Crystal record: Sc9In2GaN3 (P-3m1)

This crystal was built from Ti3InN (Pm-3m) by replacing 33.3% of the In by Ga in an ordered pattern, then replacing Ti by Sc.

We optimised the atoms and lattice with plane-wave r2SCAN in VASP, keeping the symmetry. For comparison we relaxed it with PBEsol (VASP) and the machine-learned potential PET-OMat-S.

Computing times, on virtual CPUs of a shared Intel Xeon server
Method | k-points | One run
r2SCAN (VASP) | 6×6×4 | 3.4 min on 16 CPUs
PBEsol (VASP) | 6×6×4 | 3 min on 4 CPUs
LAK (VASP) | 6×6×4 | 5.2 min on 16 CPUs
r2SCAN-L (VASP) | 6×6×4 | 5.2 min on 12 CPUs
PET-OMat-S | n/a | under 1 s on 1 CPU
One run is the wall time to compute the 15-atom cell from scratch, at fixed geometry with those k-points, plus any analysis of its bands, orbitals and charges, which differs between methods.

Optical values are for the mean permittivity over polarisations, from direct transitions, broadened by 0.1 eV or more, and lack excitons, local fields and phonons. They have a k-mesh of their own (8×8×6), which can leave them a few per cent off. Free electrons have Gaussian fillings of 0.2 eV here, and an assumed damping of 0.1 eV. In tests on known metals, the reflectance of orange or red light was typically 5 points off, but up to 30 in coloured ones such as copper and gold. In tests on known crystals, the index and extinction at 193 nm were typically 0.1 off, and at times 0.6. The density of states is a broadened average over interpolated bands, and can be 20% or more from the value at the Fermi level itself.

The crystal is trigonal (P-3m1). Its primitive cell in POSCAR format:
Sc9In2GaN3
1.0
4.437 0 4.437
0 4.437 4.437
-4.4328 -4.4328 4.4328
N Sc Ga In
3 9 1 2
Direct
0.3333 0.3333 0.8344
0.6667 0.6667 0.1656
0 0 0.5
0 0.5 0
0.3304 0.8348 0.33
0.6696 0.1652 0.67
0.5 0 0
0.8348 0.3304 0.33
0.1652 0.6696 0.67
0.1652 0.1652 0.67
0.5 0.5 0
0.8348 0.8348 0.33
0 0 0
0.3333 0.3333 0.3348
0.6667 0.6667 0.6652

Property | r2SCAN | PBEsol | PET-OMat-S
Formation energy (eV/atom) | −1.297 | −1.244 | −1.159
Volume per atom (Å³) | 17.45 | 16.96 | 17.58
Reflectance at 589 nm (%) | 45.2 | 53.0 | n/a
Refractive index at 589 nm | 3.28 | 4.25 | n/a
Extinction coefficient at 193 nm | 2.06 | 2.03 | n/a
Bulk modulus (GPa) | n/a | n/a | 106
Density of states within 0.4 eV of E_F (states/eV per atom) | 0.45 | 0.45 | n/a

It has no band gap in r2SCAN, and the states at the Fermi level are mainly Sc d.

At 0 K, PET-OMat-S finds no imaginary vibration in a supercell of 60 atoms.